Crystal record: ScB3O6 (C2)

This crystal was modelled from BiB3O6 (C2) by replacing Bi by Sc.

Method
PBE: plane-wave DFT (our DFT code), gave the structure
HSE06: hybrid DFT (our DFT code), at the PBE geometry
MACE-MPA-0: machine-learned potential, relaxed for itself

Computing times, on virtual CPUs of a shared Intel Xeon (Granite Rapids) server
Method | k-points | One run
PBE (our DFT code) | 6×6×4 | 44 s on 1 CPU
LAK (VASP) | 6×6×4 | not given
HSE06 (our DFT code) | 3×3×2 | 55 s on 1 CPU
MACE-MPA-0 | n/a | under 1 s on 1 CPU
One run is the wall time to compute the 10-atom cell from scratch, at fixed geometry with those k-points, plus any analysis of its bands, orbitals and charges, which differs between methods.

The cell's proportions changed by 28% as it relaxed. The HSE06 k-mesh misses a band edge, which was reached by a step of 0.12 eV along the PBE bands.

Properties
Property | PBE | HSE06 | MACE-MPA-0
Band gap (eV) | 4.23 | 6.18 | n/a
Formation energy (eV/atom) | −2.686 | n/a | −2.854
Volume per atom (Å³) | 11.91 | n/a | 11.94
Bulk modulus (GPa) | 85 | n/a | 91
Harmonic-mean hole mass (m_e) | 2.26 | n/a | n/a
Shear modulus (GPa) | 24 | n/a | 24

In PBE the gap is indirect; the valence edge is mainly O p; the conduction edge is mainly Sc d. Local-orbital WC in the program SIESTA has no result, as its relaxation didn't settle in 14 steps.

Stability
At 0 K, PBE finds no imaginary vibration at the zone centre, though MACE-MPA-0 finds a vibration that is very soft or unstable.

Structure
data_ScB3O6
_symmetry_space_group_name_H-M 'C2'
_symmetry_Int_Tables_number 5
_cell_length_a 6.101
_cell_length_b 5.985
_cell_length_c 6.533
_cell_angle_alpha 90
_cell_angle_beta 92.8
_cell_angle_gamma 90
loop_
_atom_site_label
_atom_site_fract_x
_atom_site_fract_y
_atom_site_fract_z
B1 0 0.7658 0.5
B2 0.2176 0.066 0.7064
O1 0.3111 0.1308 0.5352
O2 0.2415 0.6289 0.0913
O3 0.4506 0.4053 0.3126
Sc1 0 0.857 0

Sc has 6 O at 2.07 to 2.36 Å.